Cs2Pb2Cl5Br (P4/mmm)

The starting structure is that of CsPbI2Br (P4/mmm), with half of the Br replaced by Cl and I replaced by Cl in one ordered arrangement.

We optimised the atoms and lattice with plane-wave r2SCAN in VASP, keeping the symmetry. We then ran the hybrid HSE06@PBE (GPAW) on the result. For comparison we relaxed it with PBE (VASP).

Computing times, on virtual CPUs of a shared server
Method | k-points | One run
r2SCAN (VASP) | 5×5×2 | not given
PBE (VASP) | 5×5×2 | not given
LAK (VASP) | 5×5×2 | not given
HSE06@PBE (GPAW) | 3×3×1 | 50 s on 4 CPUs
One run is the wall time to compute the 10-atom cell from scratch, at fixed geometry with those k-points, plus any analysis of its bands, orbitals and charges, which differs between methods.

A machine-learned potential finds that this structure, once disturbed, distorts and gains at least 16 meV per atom. Spin-orbit coupling is left out of the properties listed below, though the crystal holds Pb. The formation energy's elemental references include the Br2 molecule.

The crystal is tetragonal (P4/mmm). Its primitive cell in extended XYZ format, in Å:
10
Lattice="5.6649 0 0 0 5.6649 0 0 0 11.6388" pbc="T T T"
Cl 0 0 0
Cl 0 2.832 8.839
Cl 2.832 0 8.839
Cl 0 2.832 2.8
Cl 2.832 0 2.8
Br 0 0 5.819
Cs 2.832 2.832 0
Cs 2.832 2.832 5.819
Pb 0 0 8.819
Pb 0 0 2.82

Pb has 1 Br at 3.00 and 5 Cl at 2.82 to 2.83 Å.

Property | r2SCAN | HSE06@PBE | PBE
Band gap (eV) | 2.30 | 2.55 | 2.04
Formation energy (eV/atom) | −1.728 | n/a | −1.528
Volume per atom (Å³) | 37.35 | n/a | 38.59
Harmonic-mean electron mass (m_e) | 0.262 | n/a | 0.263
Harmonic-mean hole mass (m_e) | 0.21 | n/a | 0.22

In r2SCAN the gap is direct; the valence edge is mainly Cl p and Pb s; the conduction edge is mainly Pb p.

At 0 K, local-orbital PBE in the program CP2K finds a vibration that is very soft or unstable.